Relaxed structures: Hf2Pt2AlSb

In Hf2Pt2AlSb, every Al atom was replaced by Ga or Tl. Each began in the structure of Hf2Pt2AlSb, and the atoms and the lattice relaxed within its symmetry.

Hf2Pt2AlSb (I-42d), relaxed in r2SCAN+D3(BJ):
{"group": "I-42d", "cell": {"a": 6.241, "c": 12.475}, "sites": [["Al", "4a", 0, 0, 0], ["Hf", "8c", 0, 0, 0.2458], ["Pt", "8d", 0.2395, 0.75, 0.125], ["Sb", "4b", 0, 0, 0.5]]}

Hf2Pt2AlSb (I-42d), relaxed in revPBE0:
{"group": "I-42d", "cell": {"a": 6.279, "c": 12.56}, "sites": [["Al", "4a", 0, 0, 0], ["Hf", "8c", 0, 0, 0.245], ["Pt", "8d", 0.2421, 0.75, 0.125], ["Sb", "4b", 0, 0, 0.5]]}

Hf2Pt2GaSb (I-42d), relaxed in PBEsol:
{"group": "I-42d", "cell": {"a": 6.229, "c": 12.425}, "sites": [["Ga", "4a", 0, 0, 0], ["Hf", "8c", 0, 0, 0.2448], ["Pt", "8d", 0.245, 0.75, 0.125], ["Sb", "4b", 0, 0, 0.5]]}

Hf2Pt2GaSb (I-42d), relaxed in r2SCAN+D3(BJ):
{"group": "I-42d", "cell": {"a": 6.235, "c": 12.439}, "sites": [["Ga", "4a", 0, 0, 0], ["Hf", "8c", 0, 0, 0.2445], ["Pt", "8d", 0.2451, 0.75, 0.125], ["Sb", "4b", 0, 0, 0.5]]}

Hf2Pt2GaSb (I-42d), relaxed in revPBE0:
{"group": "I-42d", "cell": {"a": 6.275, "c": 12.532}, "sites": [["Ga", "4a", 0, 0, 0], ["Hf", "8c", 0, 0, 0.244], ["Pt", "8d", 0.2472, 0.75, 0.125], ["Sb", "4b", 0, 0, 0.5]]}

Hf2Pt2TlSb (I-42d), relaxed in PBEsol:
{"group": "I-42d", "cell": {"a": 6.329, "c": 12.694}, "sites": [["Hf", "8c", 0, 0, 0.2447], ["Pt", "8d", 0.2367, 0.75, 0.625], ["Sb", "4b", 0, 0, 0.5], ["Tl", "4a", 0, 0, 0]]}

Hf2Pt2TlSb (I-42d), relaxed in r2SCAN+D3(BJ):
{"group": "I-42d", "cell": {"a": 6.337, "c": 12.709}, "sites": [["Hf", "8c", 0, 0, 0.2445], ["Pt", "8d", 0.2365, 0.75, 0.625], ["Sb", "4b", 0, 0, 0.5], ["Tl", "4a", 0, 0, 0]]}

Hf2Pt2TlSb (I-42d), relaxed in revPBE0:
{"group": "I-42d", "cell": {"a": 6.375, "c": 12.791}, "sites": [["Hf", "8c", 0, 0, 0.2444], ["Pt", "8d", 0.2358, 0.75, 0.625], ["Sb", "4b", 0, 0, 0.5], ["Tl", "4a", 0, 0, 0]]}

Hf2Pt2TlSb (I-42d), held on the lattice of Hf2Pt2AlSb, relaxed in r2SCAN:
{"group": "I-42d", "cell": {"a": 6.267, "c": 12.528}, "sites": [["Hf", "8c", 0, 0, 0.2445], ["Pt", "8d", 0.2363, 0.75, 0.625], ["Sb", "4b", 0, 0, 0.5], ["Tl", "4a", 0, 0, 0]]}

Hf2Pt2TlSb (I-42d), held on the lattice of Hf2Pt2AlSb, relaxed in PBEsol:
{"group": "I-42d", "cell": {"a": 6.236, "c": 12.46}, "sites": [["Hf", "8c", 0, 0, 0.2447], ["Pt", "8d", 0.2365, 0.75, 0.625], ["Sb", "4b", 0, 0, 0.5], ["Tl", "4a", 0, 0, 0]]}

Hf2Pt2TlSb (I-42d), held on the lattice of Hf2Pt2AlSb, relaxed in r2SCAN+D3(BJ):
{"group": "I-42d", "cell": {"a": 6.241, "c": 12.475}, "sites": [["Hf", "8c", 0, 0, 0.2445], ["Pt", "8d", 0.2362, 0.75, 0.625], ["Sb", "4b", 0, 0, 0.5], ["Tl", "4a", 0, 0, 0]]}

Hf2Pt2TlSb (I-42d), held on the lattice of Hf2Pt2AlSb, relaxed in revPBE0:
{"group": "I-42d", "cell": {"a": 6.279, "c": 12.56}, "sites": [["Hf", "8c", 0, 0, 0.2444], ["Pt", "8d", 0.2356, 0.75, 0.625], ["Sb", "4b", 0, 0, 0.5], ["Tl", "4a", 0, 0, 0]]}
